Relaxed structures: Co2GaAl

The outermost plane of Al on both faces of a (110) film of Co2GaAl was replaced by Zn, In or Sn. The film has 16 atoms in its cell. They relaxed, at the in-plane lattice that an earlier step gave it.

A (110) film of Co2GaAl, about 8 Å thick, relaxed in PBEsol (GPAW):
16
Lattice="5.6426 0 0 0 4.0101 0 0 0 19.0151" pbc="T T F"
Ga 0 2.005 6.26
Al 2.821 2.005 6.404
Co 1.389 0 6.582
Co 4.254 0 6.582
Ga 0 0 8.513
Al 2.821 0 8.511
Co 1.409 2.005 8.499
Co 4.234 2.005 8.499
Co 1.409 0 10.516
Co 4.234 0 10.516
Ga 0 2.005 10.502
Al 2.821 2.005 10.504
Co 1.389 2.005 12.433
Co 4.254 2.005 12.433
Al 2.821 0 12.611
Ga 0 0 12.755

A (110) film of Co2GaAl, about 8 Å thick, with Zn for the outermost Al, spin-polarized, relaxed in PBEsol (GPAW):
16
Lattice="5.6426 0 0 0 4.0101 0 0 0 19.4272" pbc="T T F"
Ga 0 2.005 6.498
Zn 2.821 2.005 6.562
Co 1.394 0 6.809
Co 4.249 0 6.809
Ga 0 0 8.742
Al 2.821 0 8.736
Co 1.411 2.005 8.687
Co 4.232 2.005 8.687
Co 1.411 0 10.74
Co 4.232 0 10.74
Ga 0 2.005 10.685
Al 2.821 2.005 10.691
Co 1.394 2.005 12.618
Co 4.249 2.005 12.618
Ga 0 0 12.93
Zn 2.821 0 12.865

A (110) film of Co2GaAl, about 8 Å thick, with In for the outermost Al, relaxed in PBEsol (GPAW):
16
Lattice="5.6426 0 0 0 4.0101 0 0 0 19.4272" pbc="T T F"
In 2.821 2.005 6.205
Ga 0 2.005 6.485
Co 1.331 0 6.807
Co 4.312 0 6.807
Al 2.821 0 8.719
Co 1.424 2.005 8.684
Co 4.219 2.005 8.684
Ga 0 0 8.77
Co 1.424 0 10.743
Co 4.219 0 10.743
Ga 0 2.005 10.657
Al 2.821 2.005 10.709
Co 1.331 2.005 12.62
Co 4.312 2.005 12.62
Ga 0 0 12.942
In 2.821 0 13.222

A (110) film of Co2GaAl, about 8 Å thick, with Sn for the outermost Al, relaxed in PBEsol (GPAW):
16
Lattice="5.6426 0 0 0 4.0101 0 0 0 19.4272" pbc="T T F"
Sn 2.821 2.005 6.262
Ga 0 2.005 6.501
Co 1.376 0 6.789
Co 4.267 0 6.789
Ga 0 0 8.74
Al 2.821 0 8.731
Co 1.422 2.005 8.692
Co 4.221 2.005 8.692
Co 1.422 0 10.735
Co 4.221 0 10.735
Ga 0 2.005 10.688
Al 2.821 2.005 10.696
Co 1.376 2.005 12.639
Co 4.267 2.005 12.639
Ga 0 0 12.926
Sn 2.821 0 13.165
